Relaxed structures: GeSiO4

In GeSiO4, one Si atom in 6 was replaced by Ag or Sb. All runs used one cell of 36 atoms, in which the atoms and the lattice relaxed.

Ag substituting for Si in GeSiO4 (P21/c), 1 in 6, spin-polarized, relaxed in PBEsol (Quantum ESPRESSO):
36
Lattice="-2.1951 4.3836 4.7391 -5.1856 -4.3479 -0.0356 3.0355 -4.3649 4.7444" pbc="T T T"
Ge -2.593 -2.174 -0.018
Ag 0 0 0
O -3.58 -3.545 0.743
O -2.482 -1.346 1.687
O 0.085 -0.967 1.749
Ge -3.626 -4.382 2.392
Si -1.097 -2.191 2.392
Ge -3.69 0.018 2.352
Si -1.098 2.192 2.37
O -4.812 -3.011 2.979
O 0.324 -2.975 3.071
O -2.156 -3.486 3.159
O -2.222 0.914 3.163
O -6.13 -1.361 3.835
O -1.077 -5.688 3.935
O -1.103 -1.285 3.969
O -3.602 -0.775 4.044
O -3.58 -5.153 4.071
Si -2.145 -4.371 4.734
Ge -4.715 -2.202 4.675
Si -2.2 0.042 4.714
Ge 0.37 -2.127 4.773
O -0.743 -3.554 5.404
O -0.765 0.824 5.377
O -3.243 -3.044 5.478
O -3.268 1.359 5.513
O 1.785 -2.969 5.613
O -2.123 -5.243 6.285
O -2.19 -0.843 6.289
O -4.669 -1.354 6.377
O 0.466 -1.318 6.469
Si -3.248 -2.139 7.056
Ge -0.719 0.053 7.056
O -4.43 -3.363 7.699
O -1.863 -2.983 7.761
O -0.765 -0.785 8.705

Sb substituting for Si in GeSiO4 (P21/c), 1 in 6, relaxed in PBEsol (Quantum ESPRESSO):
36
Lattice="-2.1775 4.3906 4.7594 -5.2149 -4.3673 -0.0568 3.0652 -4.3768 4.7946" pbc="T T T"
Ge -2.607 -2.184 -0.028
Sb 0 0 0
O -3.585 -3.526 0.77
O -2.466 -1.339 1.691
O 0.089 -0.953 1.802
Ge -3.612 -4.404 2.423
Si -1.084 -2.203 2.418
Ge -3.696 0.012 2.351
Si -1.089 2.195 2.38
O -4.818 -3.015 2.985
O 0.335 -2.996 3.113
O -2.141 -3.505 3.184
O -2.208 0.919 3.164
O -6.166 -1.369 3.852
O -1.102 -5.73 3.967
O -1.109 -1.296 4.005
O -3.586 -5.175 4.106
O -3.612 -0.765 4.053
Ge -4.693 -2.231 4.686
Si -2.196 0.047 4.732
Si -2.132 -4.401 4.765
Ge 0.366 -2.123 4.811
O -0.715 -3.588 5.444
O -0.741 0.821 5.391
O -3.219 -3.057 5.492
O -3.225 1.377 5.531
O 1.839 -2.985 5.645
O -2.119 -5.273 6.333
O -2.186 -0.849 6.313
O -4.662 -1.357 6.384
O 0.491 -1.339 6.512
Si -3.243 -2.151 7.079
Ge -0.715 0.051 7.074
O -4.416 -3.4 7.695
O -1.861 -3.015 7.806
O -0.742 -0.828 8.728
